Relaxed structures: Hf4TiN5

One point defect at a time was put into Hf4TiN5: N vacancy (next to 6 Hf); Hf vacancy (site 2 of 2); O interstitial. The perfect cell has 50 atoms. Its lattice was held, and the atoms relaxed.

A neutral N vacancy (next to 6 Hf) in Hf4TiN5 (I4/mmm), 50-atom cell, relaxed in PBEsol:
{"group": "I4", "cell": {"a": 7.045, "c": 22.284}, "sites": [["Hf", "2a", 0, 0, 0.0997], ["Hf", "2a", 0, 0, 0.4984], ["Hf", "2a", 0, 0, 0.706], ["Hf", "2a", 0, 0, 0.8967], ["Hf", "8c", 0.0995, 0.3002, 0.3964], ["Hf", "8c", 0.1006, 0.3017, 0.2037], ["Hf", "8c", 0.1011, 0.3034, 0.6004], ["Hf", "8c", 0.1016, 0.3025, 0.0003], ["N", "2a", 0, 0, 0.2018], ["N", "2a", 0, 0, 0.3981], ["N", "2a", 0, 0, 0.8006], ["N", "2a", 0, 0, 0.9983], ["N", "8c", 0.0992, 0.2998, 0.1017], ["N", "8c", 0.1007, 0.2998, 0.3001], ["N", "8c", 0.1007, 0.3, 0.8977], ["N", "8c", 0.1016, 0.3009, 0.7023], ["N", "8c", 0.1022, 0.3017, 0.4981], ["Ti", "2a", 0, 0, 0.3003], ["Ti", "8c", 0.0969, 0.2995, 0.799]]}

A neutral Hf vacancy (site 2 of 2) in Hf4TiN5 (I4/mmm), 50-atom cell, relaxed in PBEsol:
{"group": "I4", "cell": {"a": 7.045, "c": 22.284}, "sites": [["Hf", "2a", 0, 0, 0.2985], ["Hf", "2a", 0, 0, 0.5005], ["Hf", "2a", 0, 0, 0.9028], ["Hf", "8c", 0.0965, 0.2956, 0.7971], ["Hf", "8c", 0.1003, 0.3001, 0.4001], ["Hf", "8c", 0.1008, 0.2999, 0.0049], ["Hf", "8c", 0.1172, 0.3039, 0.1956], ["N", "2a", 0, 0, 0.0037], ["N", "2a", 0, 0, 0.1977], ["N", "2a", 0, 0, 0.3991], ["N", "2a", 0, 0, 0.6], ["N", "2a", 0, 0, 0.8027], ["N", "8c", 0.0993, 0.2995, 0.2983], ["N", "8c", 0.0996, 0.3002, 0.503], ["N", "8c", 0.0998, 0.2996, 0.9004], ["N", "8c", 0.1011, 0.312, 0.6976], ["N", "8c", 0.1027, 0.2985, 0.1004], ["Ti", "2a", 0, 0, 0.1003], ["Ti", "8c", 0.0897, 0.282, 0.6022]]}

A neutral O interstitial in Hf4TiN5 (I4/mmm), 50-atom cell, relaxed in PBEsol:
51
Lattice="-6.3013 3.1507 0 -3.1507 -6.3013 0 -1.5753 4.726 11.1419" pbc="T T T"
Ti -4.67 -4.535 0
N -6.261 -3.218 0.025
N -3.151 -3.182 0.016
Ti -1.632 -1.828 0
N -6.342 0.005 0.025
Ti -4.726 1.544 0.006
N -9.013 -3.142 0.144
N -3.59 -0.07 0.144
Hf -6.289 -3.191 2.188
Hf -3.151 -3.182 2.184
N -7.86 -1.605 2.21
N -4.742 -1.608 2.21
N -1.573 -1.586 2.152
Hf -6.314 -0.021 2.188
Hf -3.173 -0.048 2.182
N -4.726 1.544 2.223
N -1.578 1.524 2.152
Hf -6.279 3.136 2.182
N -9.452 -0.031 4.445
N -6.301 -0.028 4.436
N -3.152 -0.029 4.436
N -6.3 3.118 4.436
N -3.151 3.117 4.436
Hf -7.876 -1.609 4.477
Hf -4.727 -1.603 4.477
Hf -7.88 1.549 4.452
Hf -4.726 1.544 4.47
Hf -1.572 1.54 4.452
Hf -9.452 -0.031 6.7
Hf -6.308 -0.034 6.675
Hf -3.157 -0.036 6.684
N -7.875 1.546 6.716
N -4.726 1.544 6.719
Hf -6.295 3.125 6.684
Hf -3.144 3.123 6.675
N -7.878 4.693 6.716
N -4.725 -1.607 6.78
N -4.727 4.696 6.78
N -6.305 0.086 8.843
N -3.147 3.002 8.843
Hf -7.885 1.545 8.995
Hf -4.726 1.544 8.978
N -9.463 3.102 8.956
N -6.29 3.138 8.956
Hf -7.868 4.695 8.995
N -6.301 6.27 8.966
Hf -4.758 -1.603 9.075
Hf -4.694 4.692 9.075
O -3.151 4.695 10.434
Ti -9.327 3.083 11.132
Ti -6.426 3.157 11.132
